Relaxed structures: CuInSe2

In CuInSe2, one In atom in 8 was replaced by Zn, Sn or Pb. All runs used one cell of 32 atoms, in which the atoms and the lattice relaxed.

Zn substituting for In in CuInSe2 (P-4m2), 1 in 8, relaxed in r2SCAN:
{"group": "I-42m", "cell": {"a": 11.577, "c": 11.529}, "sites": [["Cu", "16j", 0.0015, 0.2472, 0.2468], ["In", "2b", 0, 0, 0.5], ["In", "4c", 0, 0.5, 0], ["In", "8i", 0.246, 0.246, 0.0021], ["Se", "8i", 0.118, 0.118, 0.1332], ["Se", "8i", 0.126, 0.126, 0.6393], ["Se", "16j", 0.1249, 0.374, 0.3595], ["Zn", "2a", 0, 0, 0]]}

Zn substituting for In in CuInSe2 (P-4m2), 1 in 8, relaxed in PBE:
{"group": "I-42m", "cell": {"a": 11.716, "c": 11.645}, "sites": [["Cu", "16j", 0.0015, 0.2473, 0.247], ["In", "2b", 0, 0, 0.5], ["In", "4c", 0, 0.5, 0], ["In", "8i", 0.2462, 0.2462, 0.0021], ["Se", "8i", 0.118, 0.118, 0.134], ["Se", "8i", 0.126, 0.126, 0.6404], ["Se", "16j", 0.125, 0.3741, 0.3586], ["Zn", "2a", 0, 0, 0]]}

Sn substituting for In in CuInSe2 (P-4m2), 1 in 8, relaxed in r2SCAN:
{"group": "I-42m", "cell": {"a": 11.719, "c": 11.563}, "sites": [["Cu", "16j", 0.0002, 0.2506, 0.2504], ["In", "2b", 0, 0, 0.5], ["In", "4c", 0, 0.5, 0], ["In", "8i", 0.2485, 0.2485, 0.5], ["Se", "8i", 0.1243, 0.1243, 0.6402], ["Se", "8i", 0.1299, 0.1299, 0.1449], ["Se", "16j", 0.1247, 0.3748, 0.8607], ["Sn", "2a", 0, 0, 0]]}

Sn substituting for In in CuInSe2 (P-4m2), 1 in 8, relaxed in PBE:
{"group": "I-42m", "cell": {"a": 11.857, "c": 11.678}, "sites": [["Cu", "16j", 0.0001, 0.2505, 0.2502], ["In", "2b", 0, 0, 0.5], ["In", "4c", 0, 0.5, 0], ["In", "8i", 0.2485, 0.2485, 0.4999], ["Se", "8i", 0.1244, 0.1244, 0.6411], ["Se", "8i", 0.1295, 0.1295, 0.1453], ["Se", "16j", 0.1249, 0.3748, 0.8596], ["Sn", "2a", 0, 0, 0]]}

Pb substituting for In in CuInSe2 (P-4m2), 1 in 8, relaxed in r2SCAN:
{"group": "I-42m", "cell": {"a": 11.761, "c": 11.557}, "sites": [["Cu", "16j", 0.0007, 0.2516, 0.2509], ["In", "2b", 0, 0, 0.5], ["In", "4c", 0, 0.5, 0], ["In", "8i", 0.2478, 0.2478, 0.5013], ["Pb", "2a", 0, 0, 0], ["Se", "8i", 0.1234, 0.1234, 0.6407], ["Se", "8i", 0.1343, 0.1343, 0.1498], ["Se", "16j", 0.1241, 0.3744, 0.8617]]}

Pb substituting for In in CuInSe2 (P-4m2), 1 in 8, relaxed in PBE:
{"group": "I-42m", "cell": {"a": 11.894, "c": 11.683}, "sites": [["Cu", "16j", 0.0003, 0.2515, 0.2506], ["In", "2b", 0, 0, 0.5], ["In", "4c", 0, 0.5, 0], ["In", "8i", 0.2479, 0.2479, 0.5014], ["Pb", "2a", 0, 0, 0], ["Se", "8i", 0.1235, 0.1235, 0.6416], ["Se", "8i", 0.1341, 0.1341, 0.1503], ["Se", "16j", 0.1244, 0.3746, 0.8607]]}
